Relaxed structures: InAlO3

Hydrostatic pressure was applied to InAlO3. The atoms and the lattice relaxed at each pressure.

InAlO3 (C2/m), at 2 GPa, relaxed in PBE (VASP):
{"group": "C2/m", "cell": {"a": 12.939, "b": 3.186, "c": 5.956, "beta": 101.13}, "sites": [["Al", "4i", 0.0884, 0, 0.7904], ["In", "4i", 0.1523, 0.5, 0.31], ["O", "4i", 0.0211, 0.5, 0.7479], ["O", "4i", 0.1542, 0, 0.0782], ["O", "4i", 0.1696, 0, 0.5757]]}

InAlO3 (C2/m), at 4 GPa, relaxed in PBE (VASP):
{"group": "C2/m", "cell": {"a": 12.856, "b": 3.177, "c": 5.933, "beta": 101.12}, "sites": [["Al", "4i", 0.0883, 0, 0.7899], ["In", "4i", 0.1528, 0.5, 0.3087], ["O", "4i", 0.0206, 0.5, 0.7484], ["O", "4i", 0.1555, 0, 0.0771], ["O", "4i", 0.1692, 0, 0.5745]]}

InAlO3 (C2/m), at 6 GPa, relaxed in PBE (VASP):
{"group": "C2/m", "cell": {"a": 12.775, "b": 3.168, "c": 5.913, "beta": 101.1}, "sites": [["Al", "4i", 0.0884, 0, 0.7899], ["In", "4i", 0.1533, 0.5, 0.3078], ["O", "4i", 0.0204, 0.5, 0.7492], ["O", "4i", 0.157, 0, 0.0764], ["O", "4i", 0.1689, 0, 0.5733]]}
